Relaxed structures: ZrSn3S8

In ZrSn3S8, every Zr atom was replaced by Ti, Mo or Hf. Each began in the structure of ZrSn3S8, and the atoms and the lattice relaxed within its symmetry.

MoSn3S8 (R-3m), spin-polarized, not the ground state, relaxed in PBE:
{"group": "R-3m", "cell": {"a": 7.511, "c": 17.826}, "sites": [["Mo", "3b", 0, 0, 0.5], ["S", "6c", 0, 0, 0.251], ["S", "18h", 0.0248, 0.5124, 0.2459], ["Sn", "9e", 0, 0.5, 0]]}

TiSn3S8 (R-3m), held on the lattice of ZrSn3S8, relaxed in PBE:
{"group": "R-3m", "cell": {"a": 7.47, "c": 18.248}, "sites": [["S", "6c", 0, 0, 0.254], ["S", "18h", 0.0208, 0.5104, 0.2474], ["Sn", "9e", 0, 0.5, 0], ["Ti", "3b", 0, 0, 0.5]]}
